Cubic RbCu2FeF6 from first principles

The starting structure is that of KTl2CrF6 (Fm-3m), with Cr replaced by Fe, K replaced by Rb, and Tl replaced by Cu.

VASP relaxed the atoms and the lattice in PBE+U, with PBE PAW potentials (F, Fe_pv, Cu, Rb_sv), a 520 eV cutoff, Gaussian smearing of 0.05 eV, U = 5.3 eV on Fe d and 5×5×5 k-points along the computed cell's own vectors. r2SCAN was run once at that geometry, with no U, from the same starting spins. The spins are collinear and spin–orbit coupling is left out, so no moment has an orbital part. An atom's moment is the part within a sphere round it, so the atoms' moments needn't add up to the cell's. In a test, such moments on V to Ni lay typically 0.2 to 0.4 μB from measured ordered moments. In a test, a search of spin orders like the one below ended with antiparallel spins for three in four known antiferromagnets, and with parallel ones for seven in eight ferromagnets.

Computing times, on virtual CPUs of a shared server
Method | k-points | Work | Runs | Total CPU time
PBE+U (VASP) | 5×5×5 | 1 cell of 10 atoms, relaxed | 7 | 2.9 h
r2SCAN (VASP) | 5×5×5 | 1 cell of 10 atoms, fixed geometry | 1 | 36 min
A total includes any relaxation, mostly from another method's geometry, and further runs for band edges, spin states, other properties or references, whose cells and meshes can differ.

A machine-learned potential finds that the relaxed structure, once disturbed, distorts and gains about 443 meV per atom or more. The PBE+U formation energy is against the pure elements, each relaxed by the same method but with no U on Fe. It includes the fitted corrections of Wang et al. (2021) that the Materials Project uses: −0.462 eV for each F and −2.256 eV for each Fe. In a test on known compounds, such values lay typically 0.05 eV per atom from measured enthalpies, and over 0.18 in one case of ten. It doesn't show whether the crystal is stable against other compounds.

The crystal is cubic, Fm-3m (No. 225), with a = 8.981 Å. These and the sites are of the conventional cell, and the computed one has 10 atoms.

Element | Site | Position | Spin moment in PBE+U (μB) | Spin moment in r2SCAN (μB)
F | 24e | 0, 0, 0.2160 | 0.08 | 0.10
Fe | 4a | 0, 0, 0 | 4.42 | 4.29
Cu | 8c | 1/4, 1/4, 1/4 | 0.00 | 0.00
Rb | 4b | 0, 0, 1/2 | 0.01 | 0.01

Property | Method and value
Net spin moment of the 10-atom cell | PBE+U gives 5.00 μB, r2SCAN gives 5.00 μB
Formation energy | PBE+U gives −1.715 eV/atom
Volume | PBE+U gives 18.11 Å³ per atom

In PBE+U the state given has parallel spins, and a gap at the computed k-points. Its spins started with sizes of 5 μB on Fe and 1 μB on Cu. The crystal was first relaxed from a start with parallel spins, and two other patterns of signs were then tried at that geometry. The first state is the one given. The nearest other had antiparallel spins that cancel, and lay within 1 meV per atom of Fe of it, above or below. So small a difference leaves the true order open. The relaxation kept the symmetry of the atoms and their starting spins. Any distortions of under 0.02 Å were then averaged out.